Relaxed structures: Na3BrI2

The Br and I atoms of Na3BrI2 were arranged in different patterns on the sites that they share. All patterns used one cell of 12 atoms with 6 of these sites, and the atoms and the lattice relaxed.

Na3BrI2 (P1), Cm order with 56% unlike pairs, relaxed in PBEsol (VASP):
12
Lattice="4.8654 -0.0011 -6.8147 4.8569 -0.0005 6.8086 2.4296 -7.33 3.404" pbc="T T T"
I 4.864 -2.479 -1.782
Na 4.862 -4.886 0.095
Na 9.723 -4.887 0.092
Br 2.432 -4.888 1.582
Br 7.293 -4.889 1.579
Na 7.289 -7.2 3.204
Na 2.427 -2.576 3.205
Na 7.288 -2.577 3.202
I 4.86 -7.295 5.031
I 9.721 -7.295 5.028
I 4.86 -2.479 5.03
Na 7.285 -7.199 10.016

Na3BrI2 (Cm), Cm order with 50% unlike pairs, relaxed in PBEsol (VASP):
{"group": "Cm", "cell": {"a": 8.371, "b": 14.574, "c": 8.412, "beta": 108.92}, "sites": [["Br", "4b", 0.1323, 0.1659, 0.8696], ["I", "2a", 0.1284, 0, 0.3641], ["I", "2a", 0.1321, 0.5, 0.8738], ["I", "4b", 0.1328, 0.3299, 0.3637], ["Na", "2a", 0.009, 0.5, 0.4923], ["Na", "2a", 0.0205, 0, 0.9809], ["Na", "4b", 0.0139, 0.1659, 0.5145], ["Na", "4b", 0.4926, 0.1773, 0.9802]]}
